BaSr2Hg3 (P-3m1)

This crystal was built from SrHg (Pm-3m) by replacing 33.3% of the Sr by Ba in an ordered pattern.

Method
VASP relaxed the cell in PBEsol, with PBE PAW potentials (Sr_sv, Ba_sv_GW, Hg), a 520 eV cutoff, Gaussian smearing of 0.1 eV. A copy was also relaxed with the machine-learned potential SevenNet-l3i5.

Computing times, on virtual CPUs of a shared server
Method | k-points | One run
PBEsol (VASP) | 8×8×6 | not given
TPSS (Quantum ESPRESSO) | 8×8×6 | 4.1 min on 8 CPUs
SevenNet-l3i5 | n/a | under 1 s on 1 CPU
One run is the wall time to compute the 6-atom cell from scratch, at fixed geometry with those k-points, plus any analysis of its bands, orbitals and charges, which differs between methods.

The plasma energy is the unscreened one, from the bands' slopes on the Fermi surface, which was sampled on a fine grid of its own, and not on the k-mesh. It is not the plasmon's energy, which is shifted by transitions between bands. Among metals that have been measured, Drude fits to optical data mostly come within 10% of such values for simple and noble metals. They are up to about 40% lower for transition metals and their compounds, and lower still for strongly correlated ones. The mean over directions is a root mean square. Spin-orbit coupling can matter with Hg: in tests on metals with 5d elements, it lowered the plasma energy by 5% typically and 17% at most. The product ρλ of resistivity and mean free path follows from the Fermi surface alone, which was sampled on a fine grid of its own, and not on the k-mesh. It assumes one mean free path λ for all electrons, and gives neither ρ nor λ by itself. The smaller it is, the less resistivity a thin film's or wire's surfaces add. As a guide to real films it is rough: among metals that have been measured, fits to resistivity against thickness match it for some, and are larger for most, at times tenfold. The mean over directions is a harmonic one. Spin-orbit coupling can matter with Hg: in tests on W and Pt, it raised ρλ by 10 to 25%.

Structure
The crystal is trigonal (P-3m1). Its primitive cell in fractional coordinates:
a, b, c = 5.63, 5.63, 6.898 Å; α, β, γ = 90°, 90°, 120°
Ba 0.3333 0.6667 0.1667
Sr 0.6667 0.3333 0.831
Sr 0 0 0.5023
Hg 0 0 0.9922
Hg 0.3333 0.6667 0.6667
Hg 0.6667 0.3333 0.3412

Properties
Property | PBEsol | SevenNet-l3i5
Formation energy (eV/atom) | −0.581 | −0.538
Volume per atom (Å³) | 31.55 | 34.41
Drude plasma energy (mean over directions), in eV | 4.26 | n/a
Resistivity times mean free path, ρλ (mean over directions), in 10⁻¹⁶ Ω m² | 17.1 | n/a

It has no band gap in PBEsol.

Stability
At 0 K, SevenNet-l3i5 finds no imaginary vibration in a supercell of 48 atoms. Its PBEsol energy of mixing from SrHg and BaHg in the Pm-3m structure is +5 meV/atom.